Relaxed structures: GeScInSe4

In GeScInSe4, a fraction x of the Ge atoms was replaced by Sn. Every composition used one cell of 14 atoms with 2 of these sites, and the atoms and the lattice relaxed.

SnScInSe4 (F222), relaxed in PBEsol (VASP):
{"group": "F222", "cell": {"a": 7.943, "b": 7.951, "c": 11.169}, "sites": [["In", "4b", 0, 0, 0.5], ["Sc", "4d", 0.25, 0.25, 0.75], ["Se", "8g", 0, 0, 0.2535], ["Se", "8h", 0.25, 0.25, 0.5108], ["Sn", "4a", 0, 0, 0]]}
